Computed properties of ZrTa7C4 (P3m1)

This crystal was derived from Ta2C (P-3m1) by replacing 12.5% of the Ta by Zr in an ordered pattern.

The geometry is from r2SCAN (500 eV cutoff) under symmetry constraints. Values from PBEsol and the machine-learned potential MACE-MPA-0 follow a separate relaxation.

Computing times, on virtual CPUs of a shared AMD EPYC server
Method | k-points | One run
r2SCAN | 7×6×6 | 89 s on 1 CPU
PBEsol | 7×6×6 | 56 s on 1 CPU
r2SCAN+SOC | 7×6×6 | 1.9 min on 2 CPUs
MACE-MPA-0 | n/a | under 1 s on 1 CPU
One run is the wall time to compute the 12-atom cell from scratch, at fixed geometry with those k-points, plus any analysis of its bands, orbitals and charges, which differs between methods.

The formation energy's elemental references include diamond-cubic C. The density of states is a broadened average over interpolated bands, and can be 20% or more from the value at the Fermi level itself.

The crystal is trigonal, P3m1 (No. 156), with a = 6.264 Å, c = 4.999 Å. Its sites are C 3d (0.3399, 0.1699, 0.996), 1b (1/3, 2/3, 0.002); Zr 1a (0, 0, 0.264); Ta 3d (0.5003, 0.0006, 0.251), 3d (0.1676, 0.3352, 0.753), 1c (2/3, 1/3, 0.737).

Property | Method and value
Formation energy (eV/atom) | r2SCAN gives −0.714, PBEsol gives −0.645, MACE-MPA-0 gives −0.621
Volume per atom (Å³) | r2SCAN gives 14.16, PBEsol gives 13.92, MACE-MPA-0 gives 14.10
Bulk modulus (GPa) | r2SCAN gives 252, PBEsol gives 250, MACE-MPA-0 gives 259
Density of states within 0.4 eV of E_F (states/eV per atom) | r2SCAN gives 0.35, PBEsol gives 0.45
Shear modulus (GPa) | r2SCAN gives 141, MACE-MPA-0 gives 104
Debye temperature from elasticity (K) | r2SCAN gives 439, MACE-MPA-0 gives 379

It has no band gap in r2SCAN, and the states at the Fermi level are mainly Ta d.

At 0 K, PBEsol finds no imaginary vibration at the zone centre. Its r2SCAN energy of mixing from Ta2C and Zr2C in the P-3m1 structure is +17 meV/atom.